Relaxed structures: Co3PtSi4

In Co3PtSi4, every Pt atom was replaced by Ni, Ru or Ir. Each began in the structure of Co3PtSi4, and the atoms and the lattice relaxed within its symmetry.

Co3RuSi4 (R3), spin-polarized, relaxed in PBEsol:
{"group": "R3", "cell": {"a": 6.319, "c": 7.796}, "sites": [["Co", "9b", 0.0238, 0.7693, 0.1191], ["Ru", "3a", 0, 0, 0.6395], ["Si", "3a", 0, 0, 0.3363], ["Si", "9b", 0.1071, 0.4021, 0.5556]]}

Co3NiSi4 (R3), held on the lattice of Co3PtSi4, relaxed in PBEsol:
{"group": "R3", "cell": {"a": 6.349, "c": 7.881}, "sites": [["Co", "9b", 0.0239, 0.7593, 0.1178], ["Ni", "3a", 0, 0, 0.6444], ["Si", "3a", 0, 0, 0.3402], ["Si", "9b", 0.1029, 0.3956, 0.554]]}
